Relaxed structures: Sr2GeO4

One point defect at a time was put into Sr2GeO4: Sr vacancy (site 1 of 2); F interstitial. The perfect cell has 28 atoms. Its lattice was held, and the atoms relaxed.

A neutral Sr vacancy (site 1 of 2) in Sr2GeO4 (P21/m), 28-atom cell, spin-polarized, relaxed in r2SCAN (VASP):
27
Lattice="3.4379 0 6.5702 -5.7408 5.8625 0.0024 -5.7408 -5.8625 0.0024" pbc="T T T"
O -1.902 1.466 0.039
O -9.56 -1.713 0.337
O -3.819 -1.218 0.334
Sr -4.786 1.466 0.267
Ge -7.831 1.466 0.916
O -6.745 0.073 1.273
O -6.745 2.858 1.273
Ge -1.959 1.466 1.82
O -3.281 -4.397 2.233
O -6.756 -2.976 2.327
O -1.015 0.045 2.325
O -3.594 1.466 2.4
Sr -2.787 -1.732 2.676
Sr -8.528 -1.199 2.679
Sr -5.719 1.466 3.663
Sr -5.069 -4.397 3.828
O -4.437 -1.826 4.485
O -4.437 4.757 4.485
O -1.365 -2.631 4.564
O -7.106 -0.301 4.566
O -1.27 0.056 4.782
O -1.27 2.876 4.782
Ge -6.011 -1.517 5.158
Ge -0.27 -1.414 5.156
O -4.878 1.466 5.847
Sr -2.945 -2.052 6.526
Sr -2.945 4.984 6.526

A neutral Sr vacancy (site 1 of 2) in Sr2GeO4 (P21/m), 28-atom cell, spin-polarized, relaxed in PBEsol (GPAW):
27
Lattice="3.4561 0 6.5396 -5.7449 5.8419 -0.0114 -5.7449 -5.8419 -0.0114" pbc="T T T"
Sr -4.783 1.46 0.243
O -9.497 -1.609 0.387
O -3.752 -1.312 0.398
Ge -7.844 1.46 0.935
O -6.736 0.069 1.255
O -6.736 2.852 1.255
Ge -1.977 1.46 1.715
O -6.755 -2.957 2.185
O -1.01 0.036 2.196
O -3.287 -4.381 2.268
O -3.61 1.46 2.37
Sr -2.736 -1.703 2.699
Sr -8.48 -1.218 2.687
Sr -5.717 1.46 3.587
Sr -5.186 -4.381 3.752
O -4.412 -1.818 4.431
O -4.412 4.739 4.431
O -1.331 -2.662 4.549
O -7.075 -0.259 4.538
O -1.293 0.027 4.846
O -1.293 2.894 4.846
Ge -5.99 -1.516 5.146
Ge -0.245 -1.405 5.157
O -4.889 1.46 5.799
Sr -2.937 -2.03 6.443
Sr -2.937 4.951 6.443
O 1.466 1.46 6.459

A neutral F interstitial in Sr2GeO4 (P21/m), 28-atom cell, spin-polarized, relaxed in r2SCAN (VASP):
29
Lattice="3.4379 0 6.5702 -5.7408 5.8625 0.0024 -5.7408 -5.8625 0.0024" pbc="T T T"
Sr -4.896 1.67 0.065
O -9.414 -1.7 0.195
O -3.473 -1.363 0.307
Ge -7.815 1.455 1.158
O -6.751 -3.095 1.383
Ge -2.05 1.358 1.428
O -6.694 2.784 1.487
O -6.867 0.065 1.691
O -1.011 0.034 1.898
O -3.587 -4.134 1.994
O -3.547 1.721 2.232
Sr -2.803 4.251 2.677
Sr -2.726 -1.77 2.887
Sr -5.491 1.282 3.589
Sr 0.405 1.407 3.655
O -4.835 -1.124 4.077
O 1.137 -1.04 4.22
O -1.464 3.008 4.548
O -1.094 -2.77 4.597
O -7.395 -0.098 4.837
O -1.609 -0.084 4.883
F -3.593 -3.381 4.989
Ge -6.267 -1.439 5.035
Ge -0.351 -1.286 5.099
O -4.649 1.29 6.004
Sr -3.48 -1.269 6.203
O 0.878 0.803 6.335
Sr -3.292 4.56 6.364
Sr -1.544 -4.166 6.474

A neutral F interstitial in Sr2GeO4 (P21/m), 28-atom cell, spin-polarized, relaxed in PBEsol (GPAW):
29
Lattice="3.4561 0 6.5396 -5.7449 5.8419 -0.0114 -5.7449 -5.8419 -0.0114" pbc="T T T"
Sr -4.878 1.689 0.066
O -9.388 -1.722 0.199
O -3.462 -1.434 0.312
Ge -7.827 1.457 1.12
O -6.732 -3.061 1.371
Ge -2.049 1.363 1.398
O -6.683 2.791 1.436
O -6.872 0.056 1.672
O -1 0.024 1.885
O -3.602 -4.081 1.991
O -3.558 1.733 2.226
Sr -2.777 4.215 2.663
Sr -2.71 -1.757 2.845
Sr -5.503 1.263 3.544
Sr 0.405 1.395 3.636
O -4.801 -1.113 4.023
O 1.161 -1.032 4.175
O -1.114 -2.772 4.535
O -1.459 2.99 4.52
O -7.387 -0.08 4.807
O -1.604 -0.065 4.871
F -3.605 -3.387 4.987
Ge -6.243 -1.432 5.002
Ge -0.338 -1.287 5.071
O -4.683 1.259 5.93
Sr -3.471 -1.257 6.153
O 0.879 0.786 6.281
Sr -3.292 4.568 6.302
Sr -1.517 -4.128 6.445
